Relaxed structures: Ag2Al2SSe3

Films of Ag2Al2SSe3 with (100) faces were cut to different thicknesses. Each has the bulk's composition, and bare surfaces. Indices refer to the conventional cell of the ordered crystal (C2). The in-plane lattice was held at the bulk's, and all atoms relaxed.

The (100) surface of Ag2Al2SSe3 (C2), 5.4 Å film, relaxed in HSE06 (VASP):
8
Lattice="5.9787 0 0 0 5.9061 0 0 0 18.2592" pbc="T T F"
Se 4.233 2.225 6.115
Ag 3.751 4.218 7.534
Al 5.39 1.796 7.984
S 4.538 0.015 9.13
Se 1.103 2.968 9.13
Al 5.39 4.14 10.276
Ag 3.751 1.719 10.725
Se 4.233 3.711 12.145

The (100) surface of Ag2Al2SSe3 (C2), 5.4 Å film, relaxed in PBEsol (GPAW):
8
Lattice="5.8875 0 0 0 5.7876 0 0 0 18.2592" pbc="T T F"
Se 4.169 2.241 6.106
Ag 3.572 3.943 7.827
Al 5.351 1.782 7.969
S 4.48 0.015 9.13
Se 1.229 2.909 9.13
Al 5.351 4.035 10.29
Ag 3.572 1.874 10.432
Se 4.169 3.576 12.153

The (100) surface of Ag2Al2SSe3 (C2), 5.4 Å film, relaxed in r2SCAN (VASP):
8
Lattice="5.986 0 0 0 5.868 0 0 0 18.2592" pbc="T T F"
Se 4.242 2.221 6.119
Ag 3.699 4.08 7.694
Al 5.413 1.796 7.985
S 4.565 0.015 9.13
Se 1.156 2.949 9.13
Al 5.413 4.103 10.274
Ag 3.699 1.818 10.565
Se 4.242 3.677 12.141

The (100) surface of Ag2Al2SSe3 (C2), 10.8 Å film, relaxed in HSE06 (VASP):
16
Lattice="5.9787 0 0 0 5.9061 0 0 0 23.6806" pbc="T T F"
Se 4.215 2.185 6.188
Ag 4.028 4.308 7.476
Al 5.355 1.797 8.074
Se 1.145 3.068 8.996
S 4.623 0 9.231
Ag 2.774 1.478 10.352
Al 5.894 4.473 10.491
Se 4.353 3.157 11.782
Se 1.364 5.747 11.899
Al 2.905 4.431 13.19
Ag 5.764 1.52 13.328
S 1.633 2.999 14.45
Se 4.134 5.837 14.684
Al 2.366 1.202 15.607
Ag 1.039 4.596 16.204
Se 1.225 0.813 17.493

The (100) surface of Ag2Al2SSe3 (C2), 10.8 Å film, relaxed in PBEsol (GPAW):
16
Lattice="5.8875 0 0 0 5.7876 0 0 0 23.6806" pbc="T T F"
Se 4.035 2.132 6.191
Ag 3.828 4.1 7.667
Al 5.224 1.777 8.079
Se 1.207 3.012 8.925
S 4.52 5.753 9.261
Ag 2.829 1.538 10.302
Al 5.87 4.362 10.494
Se 4.381 3.018 11.832
Se 1.437 5.708 11.848
Al 2.927 4.364 13.187
Ag 5.772 1.401 13.379
S 1.576 2.973 14.42
Se 4.151 5.714 14.755
Al 2.28 1.162 15.602
Ag 0.884 4.626 16.014
Se 1.091 0.807 17.489

The (100) surface of Ag2Al2SSe3 (C2), 10.8 Å film, relaxed in r2SCAN (VASP):
16
Lattice="5.986 0 0 0 5.868 0 0 0 23.6806" pbc="T T F"
Se 4.161 2.162 6.212
Ag 3.969 4.209 7.612
Al 5.342 1.792 8.083
Se 1.163 3.053 8.972
S 4.634 0 9.268
Ag 2.813 1.52 10.337
Al 5.936 4.443 10.497
Se 4.41 3.122 11.803
Se 1.417 5.725 11.878
Al 2.943 4.404 13.183
Ag 5.806 1.459 13.343
S 1.641 2.979 14.413
Se 4.156 5.794 14.709
Al 2.349 1.188 15.598
Ag 0.976 4.638 16.068
Se 1.168 0.818 17.468

The (100) surface of Ag2Al2SSe3 (C2), 16.3 Å film, relaxed in HSE06 (VASP):
24
Lattice="5.9787 0 0 0 5.9061 0 0 0 29.102" pbc="T T F"
Se 4.221 2.159 6.192
Ag 4.031 4.278 7.485
Al 5.361 1.767 8.077
Se 1.145 3.033 9.012
S 4.622 5.88 9.235
Ag 2.795 1.465 10.376
Al 5.888 4.446 10.495
Se 4.36 3.147 11.814
Se 1.378 5.703 11.892
Al 2.891 4.415 13.224
Ag 5.947 1.609 13.282
Se 4.177 0.03 14.551
S 1.728 2.983 14.551
Ag 5.947 4.358 15.82
Al 2.891 1.552 15.878
Se 1.378 0.264 17.21
Se 4.36 2.82 17.288
Al 5.888 1.521 18.607
Ag 2.795 4.502 18.726
S 4.622 0.087 19.867
Se 1.145 2.934 20.089
Al 5.361 4.2 21.025
Ag 4.031 1.688 21.617
Se 4.221 3.807 22.91

The (100) surface of Ag2Al2SSe3 (C2), 16.3 Å film, relaxed in PBEsol (GPAW):
24
Lattice="5.8875 0 0 0 5.7876 0 0 0 29.102" pbc="T T F"
Se 4.032 2.13 6.169
Ag 3.83 4.096 7.646
Al 5.224 1.768 8.054
Se 1.203 2.986 8.928
S 4.509 5.752 9.24
Ag 2.777 1.464 10.32
Al 5.842 4.345 10.471
Se 4.329 3.019 11.794
Se 1.39 5.656 11.871
Al 2.892 4.338 13.201
Ag 0.016 1.609 13.303
Se 4.217 0.03 14.551
S 1.713 2.924 14.551
Ag 0.016 4.238 15.799
Al 2.892 1.509 15.901
Se 1.39 0.191 17.231
Se 4.329 2.828 17.308
Al 5.842 1.502 18.631
Ag 2.777 4.383 18.782
S 4.509 0.095 19.862
Se 1.203 2.861 20.174
Al 5.224 4.079 21.048
Ag 3.83 1.751 21.456
Se 4.032 3.717 22.933

The (100) surface of Ag2Al2SSe3 (C2), 16.3 Å film, relaxed in r2SCAN (VASP):
24
Lattice="5.986 0 0 0 5.868 0 0 0 29.102" pbc="T T F"
Se 4.161 2.146 6.217
Ag 3.969 4.192 7.619
Al 5.34 1.772 8.089
Se 1.158 3.024 8.994
S 4.625 5.853 9.275
Ag 2.794 1.48 10.371
Al 5.916 4.421 10.505
Se 4.388 3.113 11.817
Se 1.397 5.681 11.902
Al 2.925 4.393 13.217
Ag 5.982 1.627 13.316
Se 4.219 0.03 14.551
S 1.768 2.964 14.551
Ag 5.982 4.301 15.786
Al 2.925 1.535 15.885
Se 1.397 0.248 17.2
Se 4.388 2.815 17.285
Al 5.916 1.507 18.597
Ag 2.794 4.448 18.731
S 4.625 0.075 19.827
Se 1.158 2.904 20.108
Al 5.34 4.156 21.013
Ag 3.969 1.736 21.483
Se 4.161 3.782 22.885
